Relaxed structures: Ba4Zn3

One point defect at a time was put into Ba4Zn3: Zn vacancy (8-fold site); Ba vacancy (7-fold site). The perfect cell has 28 atoms. Its lattice was held, and the atoms relaxed.

Ba4Zn3 (R-3m), relaxed in r2SCAN:
{"group": "R-3m", "cell": {"a": 5.783, "c": 28.219}, "sites": [["Ba", "6c", 0, 0, 0.1226], ["Ba", "6c", 0, 0, 0.3727], ["Zn", "3a", 0, 0, 0], ["Zn", "6c", 0, 0, 0.2506]]}

Ba4Zn3 (R-3m), relaxed in PBEsol:
{"group": "R-3m", "cell": {"a": 5.656, "c": 27.605}, "sites": [["Ba", "6c", 0, 0, 0.1231], ["Ba", "6c", 0, 0, 0.3732], ["Zn", "3a", 0, 0, 0], ["Zn", "6c", 0, 0, 0.2508]]}

A neutral Zn vacancy (8-fold site) in Ba4Zn3 (R-3m), 28-atom cell, relaxed in r2SCAN:
{"group": "R-3m", "cell": {"a": 11.566, "c": 28.219}, "sites": [["Ba", "6c", 0, 0, 0.1246], ["Ba", "6c", 0, 0, 0.3735], ["Ba", "18h", 0.0001, 0.5, 0.8775], ["Ba", "18h", 0.0056, 0.5028, 0.373], ["Zn", "6c", 0, 0, 0.2495], ["Zn", "9e", 0, 0.5, 0], ["Zn", "18h", 0.0004, 0.5002, 0.2501]]}

A neutral Zn vacancy (8-fold site) in Ba4Zn3 (R-3m), 28-atom cell, relaxed in PBEsol:
{"group": "R-3m", "cell": {"a": 11.311, "c": 27.605}, "sites": [["Ba", "6c", 0, 0, 0.1246], ["Ba", "6c", 0, 0, 0.3739], ["Ba", "18h", 0.0011, 0.5005, 0.8771], ["Ba", "18h", 0.0051, 0.5026, 0.3732], ["Zn", "6c", 0, 0, 0.2501], ["Zn", "9e", 0, 0.5, 0], ["Zn", "18h", 0.0009, 0.5004, 0.2502]]}

A neutral Ba vacancy (7-fold site) in Ba4Zn3 (R-3m), 28-atom cell, relaxed in r2SCAN:
{"group": "R3m", "cell": {"a": 11.566, "c": 28.219}, "sites": [["Ba", "3a", 0, 0, 0.3751], ["Ba", "3a", 0, 0, 0.6249], ["Ba", "3a", 0, 0, 0.8756], ["Ba", "9b", 0.0152, 0.5076, 0.8669], ["Ba", "9b", 0.1679, 0.3358, 0.4587], ["Ba", "9b", 0.168, 0.336, 0.9564], ["Ba", "9b", 0.1864, 0.3727, 0.717], ["Zn", "3a", 0, 0, 0.2517], ["Zn", "3a", 0, 0, 0.4977], ["Zn", "3a", 0, 0, 0.7525], ["Zn", "9b", 0.0196, 0.5098, 0.5036], ["Zn", "9b", 0.1685, 0.3371, 0.5819], ["Zn", "9b", 0.1788, 0.3575, 0.0808]]}

A neutral Ba vacancy (7-fold site) in Ba4Zn3 (R-3m), 28-atom cell, relaxed in PBEsol:
{"group": "R3m", "cell": {"a": 11.311, "c": 27.605}, "sites": [["Ba", "3a", 0, 0, 0.1264], ["Ba", "3a", 0, 0, 0.3762], ["Ba", "3a", 0, 0, 0.8741], ["Ba", "9b", 0.0108, 0.5054, 0.368], ["Ba", "9b", 0.1685, 0.337, 0.958], ["Ba", "9b", 0.1688, 0.3376, 0.4564], ["Ba", "9b", 0.1887, 0.3774, 0.2166], ["Zn", "3a", 0, 0, 0.2527], ["Zn", "3a", 0, 0, 0.7487], ["Zn", "3a", 0, 0, 0.9974], ["Zn", "9b", 0.0151, 0.5076, 0.0034], ["Zn", "9b", 0.1682, 0.3364, 0.0818], ["Zn", "9b", 0.1789, 0.3578, 0.5816]]}
